Relaxed structures: PtSeTe

In PtSeTe, one Te atom in 9 (site 1 of 3) was replaced by Br, Sb or Bi. All runs used one cell of 27 atoms, in which the atoms and the lattice relaxed.

PtSeTe (Cm), relaxed in PBEsol:
{"group": "Cm", "cell": {"a": 12.052, "b": 3.909, "c": 8.478, "beta": 92.92}, "sites": [["Pt", "2a", 0.0007, 0, 0.0016], ["Pt", "2a", 0.1657, 0.5, 0.33], ["Pt", "2a", 0.3366, 0, 0.6652], ["Se", "2a", 0.1929, 0, 0.1393], ["Se", "2a", 0.3117, 0.5, 0.8547], ["Se", "2a", 0.3595, 0.5, 0.474], ["Te", "2a", 0.0417, 0.5, 0.8006], ["Te", "2a", 0.132, 0, 0.531], ["Te", "2a", 0.4593, 0, 0.2036]]}

Br substituting for Te (site 1 of 3) in PtSeTe (Cm), 1 in 9, relaxed in PBEsol:
27
Lattice="6.0461 5.8382 0.0858 -6.0461 5.8382 -0.0858 -0.6564 0 8.4804" pbc="T T T"
Pt -0.026 3.878 0.011
Pt -0.026 7.798 0.011
Se -3.848 5.838 1.176
Se 2.165 3.902 1.26
Se 2.165 7.775 1.26
Te -0.624 1.943 1.674
Te -0.651 5.838 1.688
Te -0.624 9.734 1.674
Pt 1.764 1.954 2.863
Pt 1.752 5.838 2.861
Pt 1.764 9.722 2.863
Te -1.901 3.898 3.969
Te 4.166 5.838 4.034
Te -1.901 7.778 3.969
Se -4.665 5.838 4.387
Se 1.36 3.887 4.471
Se 1.36 7.79 4.471
Pt -2.44 1.95 5.654
Pt -2.47 5.838 5.651
Pt -2.44 9.726 5.654
Br -0.036 5.838 6.75
Te -0.035 1.962 6.776
Te -0.035 9.714 6.776
Se -2.904 3.882 7.265
Se -2.904 7.794 7.265
Se 3.161 5.838 7.351
Pt 5.388 5.838 8.547

Sb substituting for Te (site 1 of 3) in PtSeTe (Cm), 1 in 9, relaxed in PBEsol:
27
Lattice="6.0257 5.8558 0.1127 -6.0257 5.8558 -0.1127 -0.6172 0 8.4694" pbc="T T T"
Se -3.863 5.856 1.168
Se 2.179 3.902 1.286
Se 2.179 7.809 1.286
Te -0.615 5.856 1.643
Te -0.646 1.936 1.697
Te -0.646 9.775 1.697
Pt 1.748 1.951 2.878
Pt 1.762 5.856 2.875
Pt 1.748 9.76 2.878
Te -1.887 3.907 3.943
Te -1.887 7.805 3.943
Te 4.151 5.856 4.051
Se -4.706 5.856 4.354
Se 1.369 3.924 4.5
Se 1.369 7.788 4.5
Pt -2.406 1.956 5.635
Pt -2.4 5.856 5.628
Pt -2.406 9.755 5.635
Te 0 1.949 6.76
Sb 0.02 5.856 6.752
Te 0 9.762 6.76
Se -2.813 3.933 7.237
Se -2.813 7.779 7.237
Se 3.15 5.856 7.333
Pt -0.604 3.901 8.451
Pt -0.604 7.81 8.451
Pt 5.387 5.856 8.576

Bi substituting for Te (site 1 of 3) in PtSeTe (Cm), 1 in 9, relaxed in PBEsol:
27
Lattice="6.0594 5.861 0.0948 -6.0594 5.861 -0.0948 -0.6462 0 8.5007" pbc="T T T"
Pt 0.001 3.883 0.005
Pt 0.001 7.839 0.005
Pt 6.039 5.861 0.1
Se -3.905 5.861 1.198
Se 2.166 3.898 1.297
Se 2.166 7.824 1.297
Te -0.621 5.861 1.642
Te -0.667 1.926 1.72
Te -0.667 9.796 1.72
Pt 1.736 1.947 2.887
Pt 1.762 5.861 2.878
Pt 1.736 9.775 2.887
Te -1.925 3.916 3.957
Te 4.163 5.861 4.047
Te -1.925 7.806 3.957
Se -4.766 5.861 4.38
Se 1.383 3.923 4.502
Se 1.383 7.799 4.502
Pt -2.455 5.861 5.638
Pt -2.421 1.963 5.654
Pt -2.421 9.759 5.654
Bi 0.072 5.861 6.735
Te -0.024 1.952 6.799
Te -0.024 9.77 6.799
Se -2.832 3.941 7.257
Se 3.183 5.861 7.332
Se -2.832 7.781 7.257

Bi substituting for Te (site 1 of 3) in PtSeTe (Cm), 1 in 9, relaxed in r2SCAN:
27
Lattice="6.4248 5.8603 -0.1391 -6.4248 5.8603 0.1391 -1.0163 0 8.6976" pbc="T T T"
Pt 6.364 5.86 -0.099
Pt -0.001 3.887 0.012
Pt -0.001 7.834 0.012
Se 2.16 3.892 1.291
Se 2.16 7.828 1.291
Se -4.315 5.86 1.445
Te -0.654 5.86 1.659
Te -0.74 1.93 1.768
Te -0.74 9.791 1.768
Pt 1.709 1.949 2.896
Pt 1.76 5.86 2.878
Pt 1.709 9.771 2.896
Te 4.209 5.86 3.963
Te -2.258 3.91 4.108
Te -2.258 7.811 4.108
Se 1.376 3.927 4.514
Se 1.376 7.793 4.514
Se -5.15 5.86 4.636
Pt -2.758 1.958 5.823
Pt -2.761 5.86 5.801
Pt -2.758 9.762 5.823
Bi -0.249 5.86 6.939
Te -0.373 1.94 7.019
Te -0.373 9.78 7.019
Se 3.163 5.86 7.283
Se -3.184 3.95 7.433
Se -3.184 7.771 7.433
